Crystal record: HfTiSn2Se8 (P-1)

This crystal was built from HfSnSe4 (C2/m) by replacing 50% of the Hf by Zr in an ordered pattern, then replacing Zr by Ti.

Method
r2SCAN+D3(BJ): meta-GGA DFT (our DFT code), gave the structure
rVV10: plane-wave DFT (our DFT code), relaxed for itself

Computing times, on virtual CPUs of a shared AMD EPYC server
Method | k-points | One run
r2SCAN+D3(BJ) (our DFT code) | 6×5×5 | 2.2 min on 2 CPUs
r2SCAN+D3(BJ) (GPAW) | 6×5×5 | not given
rVV10 (our DFT code) | 6×5×5 | 78 s on 2 CPUs
r2SCAN (our DFT code) | 6×5×5 | 92 s on 2 CPUs
HSE06+D3(BJ) (our DFT code) | 6×5×5 | 1.7 min on 12 CPUs
One run is the wall time to compute the 12-atom cell from scratch, at fixed geometry with those k-points, plus any analysis of its bands, orbitals and charges, which differs between methods.

The density of states is a broadened average over interpolated bands, and can be 20% or more from the value at the Fermi level itself. A review of the runs doubts the density of states from r2SCAN+D3(BJ) (our DFT code) and r2SCAN (our DFT code), as the average over energy may be far from the value at the Fermi level itself, and can even change the other way.

Properties
Method | Formation energy (eV/atom) | Volume per atom (Å³) | Density of states within 0.4 eV of E_F (states/eV per atom)
r2SCAN+D3(BJ) | −0.867 | 25.45 | 0.26
rVV10 | −0.682 | 26.25 | 0.41

It has no band gap in r2SCAN+D3(BJ), and the states at the Fermi level are mainly Se p.

Structure
The crystal is triclinic (P-1). Its primitive cell in POSCAR format:
HfTiSn2Se8
1.0
-6.2899 1.8606 0.0849
0.004 7.4542 0.0005
0.9003 -3.7271 -6.5253
Se Sn Ti Hf
8 2 1 1
Direct
0.7537 0.8824 0.6416
0.7455 0.3791 0.6319
0.2463 0.1176 0.3584
0.2545 0.6209 0.3681
0.2467 0.1214 0.8808
0.2469 0.6364 0.8808
0.7533 0.8786 0.1192
0.7531 0.3636 0.1192
0 0 0.5
0 0.5 0.5
0 0 0
0 0.5 0